Relaxed structures: PbAg2GeO4

Hydrostatic pressure was applied to PbAg2GeO4. The atoms and the lattice relaxed at each pressure.

PbAg2GeO4 (I222), unstable to distortion according to a learned potential, relaxed in SCAN (VASP):
{"group": "I222", "cell": {"a": 5.95, "b": 6.04, "c": 6.545}, "sites": [["Ag", "4i", 0, 0, 0.2809], ["Ge", "2b", 0, 0.5, 0.5], ["O", "8k", 0.1681, 0.3302, 0.337], ["Pb", "2d", 0, 0.5, 0]]}

PbAg2GeO4 (I222), unstable to distortion according to a learned potential, relaxed in HSE06 (VASP):
{"group": "I222", "cell": {"a": 6.043, "b": 6.05, "c": 6.554}, "sites": [["Ag", "4i", 0, 0, 0.2715], ["Ge", "2b", 0, 0.5, 0.5], ["O", "8k", 0.1642, 0.3336, 0.3389], ["Pb", "2d", 0, 0.5, 0]]}

PbAg2GeO4 (I222), at 4 GPa, relaxed in r2SCAN (VASP):
{"group": "I222", "cell": {"a": 5.853, "b": 5.983, "c": 6.515}, "sites": [["Ag", "4i", 0, 0, 0.2808], ["Ge", "2b", 0, 0.5, 0.5], ["O", "8k", 0.1715, 0.3293, 0.3415], ["Pb", "2d", 0, 0.5, 0]]}

PbAg2GeO4 (I222), at 4 GPa, relaxed in PBEsol (VASP):
{"group": "I222", "cell": {"a": 5.711, "b": 5.931, "c": 6.599}, "sites": [["Ag", "4i", 0, 0, 0.2901], ["Ge", "2b", 0, 0.5, 0.5], ["O", "8k", 0.1757, 0.3265, 0.3432], ["Pb", "2d", 0, 0.5, 0]]}

PbAg2GeO4 (I222), at 4 GPa, relaxed in SCAN (VASP):
{"group": "I222", "cell": {"a": 5.904, "b": 5.984, "c": 6.405}, "sites": [["Ag", "4i", 0, 0, 0.2705], ["Ge", "2b", 0, 0.5, 0.5], ["O", "8k", 0.1713, 0.3285, 0.3372], ["Pb", "2d", 0, 0.5, 0]]}

PbAg2GeO4 (I222), at 4 GPa, relaxed in HSE06 (VASP):
{"group": "I222", "cell": {"a": 5.94, "b": 5.982, "c": 6.453}, "sites": [["Ag", "4i", 0, 0, 0.2657], ["Ge", "2b", 0, 0.5, 0.5], ["O", "8k", 0.1684, 0.3315, 0.34], ["Pb", "2d", 0, 0.5, 0]]}

PbAg2GeO4 (I222), at 8 GPa, relaxed in r2SCAN (VASP):
{"group": "I222", "cell": {"a": 5.793, "b": 5.936, "c": 6.416}, "sites": [["Ag", "4i", 0, 0, 0.2778], ["Ge", "2b", 0, 0.5, 0.5], ["O", "8k", 0.1742, 0.3276, 0.3422], ["Pb", "2d", 0, 0.5, 0]]}

PbAg2GeO4 (I222), at 8 GPa, relaxed in PBEsol (VASP):
{"group": "I222", "cell": {"a": 5.662, "b": 5.894, "c": 6.482}, "sites": [["Ag", "4i", 0, 0, 0.2868], ["Ge", "2b", 0, 0.5, 0.5], ["O", "8k", 0.1781, 0.325, 0.3435], ["Pb", "2d", 0, 0.5, 0]]}

PbAg2GeO4 (I222), at 8 GPa, relaxed in SCAN (VASP):
{"group": "I222", "cell": {"a": 5.768, "b": 5.937, "c": 6.406}, "sites": [["Ag", "4i", 0, 0, 0.2823], ["Ge", "2b", 0, 0.5, 0.5], ["O", "8k", 0.1753, 0.3262, 0.3396], ["Pb", "2d", 0, 0.5, 0]]}

PbAg2GeO4 (I222), at 8 GPa, relaxed in HSE06 (VASP):
{"group": "I222", "cell": {"a": 5.877, "b": 5.92, "c": 6.359}, "sites": [["Ag", "4i", 0, 0, 0.2612], ["Ge", "2b", 0, 0.5, 0.5], ["O", "8k", 0.1712, 0.3292, 0.3409], ["Pb", "2d", 0, 0.5, 0]]}

PbAg2GeO4 (I222), at 12 GPa, relaxed in r2SCAN (VASP):
{"group": "I222", "cell": {"a": 5.752, "b": 5.895, "c": 6.318}, "sites": [["Ag", "4i", 0, 0, 0.2743], ["Ge", "2b", 0, 0.5, 0.5], ["O", "8k", 0.1763, 0.3258, 0.3428], ["Pb", "2d", 0, 0.5, 0]]}

PbAg2GeO4 (I222), at 12 GPa, relaxed in PBEsol (VASP):
{"group": "I222", "cell": {"a": 5.632, "b": 5.86, "c": 6.365}, "sites": [["Ag", "4i", 0, 0, 0.283], ["Ge", "2b", 0, 0.5, 0.5], ["O", "8k", 0.1799, 0.3234, 0.3437], ["Pb", "2d", 0, 0.5, 0]]}

PbAg2GeO4 (I222), at 12 GPa, relaxed in SCAN (VASP):
{"group": "I222", "cell": {"a": 5.764, "b": 5.903, "c": 6.255}, "sites": [["Ag", "4i", 0, 0, 0.271], ["Ge", "2b", 0, 0.5, 0.5], ["O", "8k", 0.1767, 0.3243, 0.3396], ["Pb", "2d", 0, 0.5, 0]]}

PbAg2GeO4 (I222), at 16 GPa, relaxed in r2SCAN (VASP):
{"group": "I222", "cell": {"a": 5.728, "b": 5.855, "c": 6.219}, "sites": [["Ag", "4i", 0, 0, 0.2694], ["Ge", "2b", 0, 0.5, 0.5], ["O", "8k", 0.1779, 0.324, 0.3434], ["Pb", "2d", 0, 0.5, 0]]}

PbAg2GeO4 (I222), at 16 GPa, relaxed in PBEsol (VASP):
{"group": "I222", "cell": {"a": 5.619, "b": 5.827, "c": 6.247}, "sites": [["Ag", "4i", 0, 0, 0.278], ["Ge", "2b", 0, 0.5, 0.5], ["O", "8k", 0.1814, 0.3217, 0.3441], ["Pb", "2d", 0, 0.5, 0]]}

PbAg2GeO4 (I222), at 16 GPa, relaxed in SCAN (VASP):
{"group": "I222", "cell": {"a": 5.714, "b": 5.866, "c": 6.189}, "sites": [["Ag", "4i", 0, 0, 0.2719], ["Ge", "2b", 0, 0.5, 0.5], ["O", "8k", 0.1791, 0.3226, 0.3407], ["Pb", "2d", 0, 0.5, 0]]}
